Relaxed structures: In2GaN3

Films of In2GaN3 with (11-20) faces were cut to different thicknesses. Each has the bulk's composition, and bare surfaces. Indices refer to the conventional cell of the ordered crystal (P3m1). On the cubic axes of the simpler crystal in which Ga and In aren't told apart, (11-20) is of the type {110}. The in-plane lattice was held at the bulk's, and all atoms relaxed.

In2GaN3 (P3m1), relaxed in PBEsol (Quantum ESPRESSO):
{"group": "P3m1", "cell": {"a": 3.405, "c": 8.398}, "sites": [["Ga", "1a", 0, 0, 0.914], ["In", "1b", "1/3", "2/3", 0.241], ["In", "1c", "2/3", "1/3", 0.591], ["N", "1a", 0, 0, 0.6847], ["N", "1b", "1/3", "2/3", 0.983], ["N", "1c", "2/3", "1/3", 0.3364]]}

The (11-20) surface of In2GaN3 (P3m1), 3.4 Å film, relaxed in PBEsol (Quantum ESPRESSO):
12
Lattice="8.3975 0 0 0 5.8981 0 0 0 14.7053" pbc="T T F"
N 5.513 1.088 6.362
N 2.604 4.919 6.478
In 3.527 0.819 6.739
N 0.006 3.201 6.737
In 6.408 2.846 6.858
Ga 0.837 4.822 6.99
Ga 0.837 1.873 7.715
In 6.408 5.795 7.847
N 0.006 0.252 7.968
In 3.527 3.768 7.966
N 2.604 1.969 8.227
N 5.513 4.037 8.343

The (11-20) surface of In2GaN3 (P3m1), 5.1 Å film, relaxed in PBEsol (Quantum ESPRESSO):
18
Lattice="8.3975 0 0 0 5.8981 0 0 0 16.4105" pbc="T T F"
N 5.554 1.021 6.36
N 2.607 4.936 6.395
In 3.508 0.872 6.567
In 6.451 2.849 6.593
N 0.094 3.061 6.614
Ga 0.812 4.771 6.805
N 0.066 0.113 8.205
In 6.296 0.074 8.205
Ga 0.696 2.018 8.205
N 2.631 1.997 8.205
In 3.412 3.964 8.205
N 5.531 3.999 8.205
Ga 0.812 4.771 9.605
In 3.508 0.872 9.844
In 6.451 2.849 9.818
N 0.094 3.061 9.796
N 2.607 4.936 10.016
N 5.554 1.021 10.05

The (11-20) surface of In2GaN3 (P3m1), 6.8 Å film, relaxed in PBEsol (Quantum ESPRESSO):
24
Lattice="8.3975 0 0 0 5.8981 0 0 0 18.1158" pbc="T T F"
N 5.558 1.007 6.329
N 2.6 4.919 6.386
In 3.514 0.849 6.598
In 6.458 2.825 6.638
N 0.092 3.076 6.709
Ga 0.827 4.78 6.907
In 6.324 0.056 8.113
In 3.428 3.936 8.114
N 0.086 0.095 8.223
Ga 0.708 1.996 8.186
N 2.643 1.968 8.196
N 5.55 3.982 8.186
N 5.55 1.033 9.93
N 0.086 3.044 9.892
Ga 0.708 4.945 9.93
N 2.643 4.917 9.92
In 3.428 0.987 10.002
In 6.324 3.005 10.003
Ga 0.827 1.831 11.209
N 0.092 0.127 11.406
In 3.514 3.798 11.518
In 6.458 5.774 11.478
N 2.6 1.97 11.73
N 5.558 3.956 11.787
